Relaxed structures: HFeS2

In HFeS2, every Fe atom was replaced by Ti, Co or Ni. Each began in the structure of HFeS2, and the atoms and the lattice relaxed within its symmetry.

HFeS2 (Cmcm), unstable to distortion according to a learned potential, relaxed in r2SCAN (VASP) (doubtful):
{"group": "Cmcm", "cell": {"a": 3.334, "b": 14.714, "c": 4.421}, "sites": [["Fe", "4c", 0, 0.3241, 0.25], ["H", "4a", 0, 0, 0], ["S", "4c", 0, 0.0805, 0.75], ["S", "4c", 0, 0.2864, 0.75]]}

HFeS2 (Cmcm), unstable to distortion according to a learned potential, relaxed in LDA (CP2K) (doubtful):
{"group": "Cmcm", "cell": {"a": 3.302, "b": 14.508, "c": 4.325}, "sites": [["Fe", "4c", 0, 0.3236, 0.25], ["H", "4a", 0, 0, 0], ["S", "4c", 0, 0.0821, 0.75], ["S", "4c", 0, 0.2845, 0.75]]}

HTiS2 (Cmcm), unstable to distortion according to a learned potential, relaxed in r2SCAN (VASP):
{"group": "Cmcm", "cell": {"a": 3.498, "b": 14.368, "c": 4.845}, "sites": [["H", "4a", 0, 0, 0], ["S", "4c", 0, 0.0744, 0.75], ["S", "4c", 0, 0.3163, 0.75], ["Ti", "4c", 0, 0.3043, 0.25]]}

HTiS2 (Cmcm), unstable to distortion according to a learned potential, relaxed in LDA (CP2K):
{"group": "Cmcm", "cell": {"a": 3.383, "b": 14.226, "c": 4.737}, "sites": [["H", "4a", 0, 0, 0], ["S", "4c", 0, 0.076, 0.75], ["S", "4c", 0, 0.3188, 0.75], ["Ti", "4c", 0, 0.3029, 0.25]]}

HCoS2 (Cmcm), unstable to distortion according to a learned potential, relaxed in r2SCAN (VASP):
{"group": "Cmcm", "cell": {"a": 3.374, "b": 14.567, "c": 4.474}, "sites": [["Co", "4c", 0, 0.3184, 0.25], ["H", "4a", 0, 0, 0], ["S", "4c", 0, 0.081, 0.75], ["S", "4c", 0, 0.284, 0.75]]}

HCoS2 (Cmcm), unstable to distortion according to a learned potential, relaxed in LDA (CP2K):
{"group": "Cmcm", "cell": {"a": 3.336, "b": 14.395, "c": 4.375}, "sites": [["Co", "4c", 0, 0.3191, 0.25], ["H", "4a", 0, 0, 0], ["S", "4c", 0, 0.0826, 0.75], ["S", "4c", 0, 0.2823, 0.75]]}

HNiS2 (Cmcm), unstable to distortion according to a learned potential, relaxed in r2SCAN (VASP):
{"group": "Cmcm", "cell": {"a": 3.32, "b": 13.702, "c": 4.92}, "sites": [["H", "4a", 0, 0, 0], ["Ni", "4c", 0, 0.3142, 0.25], ["S", "4c", 0, 0.0779, 0.75], ["S", "4c", 0, 0.2949, 0.75]]}

HNiS2 (Cmcm), unstable to distortion according to a learned potential, relaxed in LDA (CP2K):
{"group": "Cmcm", "cell": {"a": 3.291, "b": 13.772, "c": 4.735}, "sites": [["H", "4a", 0, 0, 0], ["Ni", "4c", 0, 0.3157, 0.25], ["S", "4c", 0, 0.0799, 0.75], ["S", "4c", 0, 0.2917, 0.75]]}

HNiS2 (Cmcm), held on the lattice of HFeS2, relaxed in PBEsol (VASP):
{"group": "Cmcm", "cell": {"a": 3.33, "b": 14.641, "c": 4.354}, "sites": [["H", "4a", 0, 0, 0], ["Ni", "4c", 0, 0.3207, 0.25], ["S", "4c", 0, 0.0809, 0.75], ["S", "4c", 0, 0.2839, 0.75]]}

HNiS2 (Cmcm), held on the lattice of HFeS2, relaxed in r2SCAN (VASP):
{"group": "Cmcm", "cell": {"a": 3.334, "b": 14.714, "c": 4.421}, "sites": [["H", "4a", 0, 0, 0], ["Ni", "4c", 0, 0.32, 0.25], ["S", "4c", 0, 0.0796, 0.75], ["S", "4c", 0, 0.2852, 0.75]]}

HNiS2 (Cmcm), held on the lattice of HFeS2, relaxed in LDA (CP2K):
{"group": "Cmcm", "cell": {"a": 3.302, "b": 14.506, "c": 4.325}, "sites": [["H", "4a", 0, 0, 0], ["Ni", "4c", 0, 0.3204, 0.25], ["S", "4c", 0, 0.0811, 0.75], ["S", "4c", 0, 0.285, 0.75]]}
